Relaxed structures: BaSnS2

In BaSnS2, one Ba atom in 8 was replaced by Sr or La. All runs used one cell of 32 atoms, in which the atoms and the lattice relaxed.

BaSnS2 (P21/c), relaxed in PBE (Quantum ESPRESSO):
{"group": "P2_1/c", "cell": {"a": 6.174, "b": 12.474, "c": 6.322, "beta": 94.86}, "sites": [["Ba", "4e", 0.0428, 0.1236, 0.7595], ["S", "4e", 0.1002, 0.1234, 0.2631], ["S", "4e", 0.4515, 0.6607, 0.6296], ["Sn", "4e", 0.4788, 0.6329, 0.2178]]}

BaSnS2 (P21/c), relaxed in optB88-vdW (CP2K):
{"group": "P2_1/c", "cell": {"a": 6.208, "b": 12.474, "c": 6.352, "beta": 95.04}, "sites": [["Ba", "4e", 0.0456, 0.1231, 0.7601], ["S", "4e", 0.1042, 0.1232, 0.2646], ["S", "4e", 0.4464, 0.6597, 0.6285], ["Sn", "4e", 0.4719, 0.6301, 0.2127]]}

Sr substituting for Ba in BaSnS2 (P21/c), 1 in 8, relaxed in PBE (Quantum ESPRESSO):
32
Lattice="-5.5523 -0.0267 -6.3507 6.7582 0.0262 -6.1598 -0.0534 -12.434 -0.0052" pbc="T T T"
Ba 0.774 -10.894 -11.02
S 0.417 -7.767 -11.044
Ba 1.257 -4.674 -10.895
S 1.619 -1.526 -10.866
S -2.563 -8.241 -8.579
S 3.585 -8.191 -8.511
Sn -2.435 -10.822 -8.033
Sn 3.704 -10.77 -7.998
S 0.158 -10.892 -7.85
Ba 0.479 -7.754 -7.878
Ba 0.972 -1.525 -7.757
S 1.323 -4.677 -7.729
Sn -2.248 -4.578 -7.681
Sn 3.91 -4.553 -7.567
S -2.134 -2.009 -7.121
S 4.02 -1.966 -7.034
S -2.79 -10.535 -5.415
S 3.247 -10.457 -5.377
Sn -2.737 -7.94 -4.946
Sr 0.196 -10.855 -4.795
Sn 3.374 -7.883 -4.826
S -0.143 -7.823 -4.782
Ba 0.652 -4.66 -4.643
S 0.998 -1.428 -4.616
Sn -2.546 -1.667 -4.53
Sn 3.594 -1.586 -4.452
S -2.45 -4.265 -3.999
S 3.693 -4.173 -3.915
S -0.45 -10.888 -1.74
Ba -0.128 -7.755 -1.64
S 0.718 -4.676 -1.487
Ba 0.375 -1.521 -1.524

Sr substituting for Ba in BaSnS2 (P21/c), 1 in 8, relaxed in optB88-vdW (CP2K):
32
Lattice="-5.5746 -0.0365 -6.375 6.799 0.0281 -6.1953 -0.0653 -12.4325 -0.0141" pbc="T T T"
Ba 0.76 -10.903 -11.088
S 0.4 -7.767 -11.113
Ba 1.287 -4.686 -10.95
S 1.66 -1.53 -10.913
S -2.609 -8.23 -8.627
S 3.569 -8.181 -8.565
Sn -2.491 -10.86 -8.105
Sn 3.681 -10.804 -8.072
S 0.133 -10.896 -7.899
Ba 0.46 -7.748 -7.927
S 1.359 -4.684 -7.763
Ba 1.005 -1.525 -7.794
Sn -2.214 -4.63 -7.688
Sn 3.975 -4.599 -7.581
S -2.104 -2.015 -7.147
S 4.082 -1.964 -7.06
S -2.831 -10.551 -5.446
S 3.215 -10.46 -5.409
Sn -2.794 -7.907 -4.999
Sn 3.345 -7.838 -4.885
Sr 0.173 -10.859 -4.833
S -0.169 -7.828 -4.82
Ba 0.672 -4.668 -4.668
S 1.022 -1.42 -4.633
Sn -2.513 -1.639 -4.524
Sn 3.654 -1.553 -4.446
S -2.432 -4.289 -4.01
S 3.742 -4.187 -3.93
S -0.478 -10.889 -1.776
Ba -0.157 -7.744 -1.66
S 0.746 -4.68 -1.491
Ba 0.397 -1.518 -1.528

La substituting for Ba in BaSnS2 (P21/c), 1 in 8, relaxed in PBE (Quantum ESPRESSO):
32
Lattice="-5.5294 -0.0478 -6.403 6.6385 0.0406 -6.1286 -0.0881 -12.4682 -0.0153" pbc="T T T"
S 0.356 -7.82 -11.056
Ba 0.64 -10.941 -11.022
Ba 1.143 -4.685 -10.942
S 1.473 -1.519 -10.92
S -2.602 -8.297 -8.553
S 3.471 -8.235 -8.467
Sn -2.512 -10.893 -8.05
Sn 3.583 -10.833 -8.002
Ba 0.403 -7.743 -7.901
S 0.13 -10.924 -7.773
S 1.211 -4.694 -7.763
Sn -2.274 -4.63 -7.777
Ba 0.893 -1.56 -7.818
Sn 3.814 -4.592 -7.611
S -2.165 -2.051 -7.198
S 3.912 -1.982 -7.084
S -2.769 -10.635 -5.302
S 3.069 -10.465 -5.256
Sn -2.772 -7.985 -4.919
La 0.127 -10.887 -4.817
S -0.132 -7.949 -4.78
Sn 3.258 -7.847 -4.742
Ba 0.6 -4.678 -4.676
S 0.902 -1.318 -4.663
Sn -2.551 -1.647 -4.605
Sn 3.542 -1.501 -4.506
S -2.464 -4.283 -4.068
S 3.596 -4.109 -3.944
S -0.395 -10.913 -1.84
Ba -0.161 -7.752 -1.618
S 0.655 -4.693 -1.526
Ba 0.356 -1.545 -1.549

La substituting for Ba in BaSnS2 (P21/c), 1 in 8, relaxed in r2SCAN (VASP):
32
Lattice="-5.4421 -0.0128 -6.3043 6.6756 0.0089 -6.1566 -0.0208 -12.2934 -0.0053" pbc="T T T"
Ba 0.643 -10.823 -10.953
S 0.334 -7.702 -10.968
Ba 1.427 -4.638 -10.894
S 1.821 -1.464 -10.87
S -2.597 -8.259 -8.537
S 3.442 -8.221 -8.499
Sn 3.522 -10.757 -7.962
Sn -2.494 -10.793 -7.945
Ba 0.413 -7.621 -7.812
Ba 1.151 -1.513 -7.798
S 0.065 -10.798 -7.716
Sn -2.027 -4.6 -7.671
S 1.498 -4.638 -7.731
Sn 4.044 -4.583 -7.595
S -1.894 -2.076 -7.059
S 4.15 -2.027 -6.955
S -2.839 -10.333 -5.389
S 2.993 -10.252 -5.4
La 0.007 -10.814 -4.769
Sn -2.79 -7.733 -4.833
Sn 3.219 -7.714 -4.751
S -0.216 -7.867 -4.732
Ba 0.778 -4.64 -4.672
Sn -2.307 -1.465 -4.586
S 1.148 -1.317 -4.64
Sn 3.717 -1.489 -4.471
S -2.217 -4.029 -3.923
S 3.794 -4.02 -3.873
S -0.563 -10.787 -1.805
Ba -0.214 -7.628 -1.579
Ba 0.515 -1.51 -1.553
S 0.878 -4.648 -1.519
